Relaxed structures: BiI

In BiI, one I atom in 12 (site 1 of 2) was replaced by S, Se or Te. All runs used one cell of 24 atoms, in which the atoms and the lattice relaxed.

BiI (C2/m), relaxed in PBE+D3(BJ) (VASP):
{"group": "C2/m", "cell": {"a": 14.67, "b": 4.36, "c": 10.567, "beta": 109.24}, "sites": [["Bi", "4i", 0.1751, 0, 0.9842], ["Bi", "4i", 0.2022, 0, 0.2857], ["I", "4i", 0.0421, 0.5, 0.2205], ["I", "4i", 0.1377, 0, 0.6117]]}

S substituting for I (site 1 of 2) in BiI (C2/m), 1 in 12, relaxed in PBE+D3(BJ) (VASP):
24
Lattice="7.1544 -6.4999 -0.2076 -7.1544 -6.4999 0.2076 3.0818 0 -10.1138" pbc="T T T"
Bi 7.678 -6.5 -10.15
Bi 0.504 -8.684 -9.826
Bi 0.504 -4.316 -9.826
I 2.882 -6.5 -7.964
I 2.879 -10.833 -7.933
I 2.879 -2.166 -7.933
Bi 5.015 -8.662 -7.375
Bi 5.015 -4.338 -7.375
Bi -2.145 -6.5 -7.122
I 7.02 -6.5 -6.341
I -0.165 -8.669 -6.063
I -0.165 -4.331 -6.063
I 3.264 -8.679 -4.03
I 3.264 -4.321 -4.03
I -3.916 -6.5 -3.811
Bi 5.153 -6.5 -3.076
Bi -1.717 -8.441 -2.672
Bi -1.717 -4.559 -2.672
I 0.209 -10.823 -2.172
I 0.209 -2.177 -2.172
S -0.069 -6.5 -2.077
Bi 2.508 -8.647 -0.319
Bi 2.508 -4.353 -0.319
Bi -4.616 -6.5 -0.045

Se substituting for I (site 1 of 2) in BiI (C2/m), 1 in 12, relaxed in PBE+D3(BJ) (VASP):
24
Lattice="7.1571 -6.5116 -0.2123 -7.1571 -6.5116 0.2123 3.0895 0 -10.1134" pbc="T T T"
Bi 7.681 -6.512 -10.161
Bi 0.51 -8.699 -9.82
Bi 0.51 -4.324 -9.82
I 2.884 -10.852 -7.939
I 2.868 -6.512 -7.924
I 2.884 -2.172 -7.939
Bi 5.014 -8.673 -7.374
Bi 5.014 -4.35 -7.374
Bi -2.146 -6.512 -7.123
I 7.026 -6.512 -6.35
I -0.171 -8.687 -6.067
I -0.171 -4.336 -6.067
I 3.25 -8.694 -4.037
I 3.25 -4.329 -4.037
I -3.9 -6.512 -3.799
Bi 5.142 -6.512 -3.087
Bi -1.729 -8.494 -2.669
Bi -1.729 -4.529 -2.669
I 0.203 -10.858 -2.181
I 0.203 -2.166 -2.181
Se 0.087 -6.512 -2.066
Bi 2.504 -8.66 -0.316
Bi 2.504 -4.363 -0.316
Bi -4.613 -6.512 -0.046

Te substituting for I (site 1 of 2) in BiI (C2/m), 1 in 12, relaxed in PBE+D3(BJ) (VASP):
24
Lattice="7.1925 -6.5351 -0.2162 -7.1925 -6.5351 0.2162 3.11 0 -10.109" pbc="T T T"
Bi 7.73 -6.535 -10.165
Bi 0.532 -8.715 -9.808
Bi 0.532 -4.355 -9.808
I 2.913 -10.886 -7.938
I 2.879 -6.535 -7.877
I 2.913 -2.184 -7.938
Bi 5.038 -8.7 -7.358
Bi 5.038 -4.37 -7.358
Bi -2.159 -6.535 -7.118
I 7.062 -6.535 -6.36
I -0.183 -8.721 -6.075
I -0.183 -4.35 -6.075
I 3.237 -8.699 -4.053
I 3.237 -4.371 -4.053
I -3.916 -6.535 -3.776
Bi 5.161 -6.535 -3.096
Bi -1.793 -8.589 -2.676
Bi -1.793 -4.481 -2.676
I 0.185 -10.906 -2.193
I 0.185 -2.164 -2.193
Te 0.252 -6.535 -2.085
Bi 2.539 -8.698 -0.293
Bi 2.539 -4.372 -0.293
Bi -4.624 -6.535 -0.041
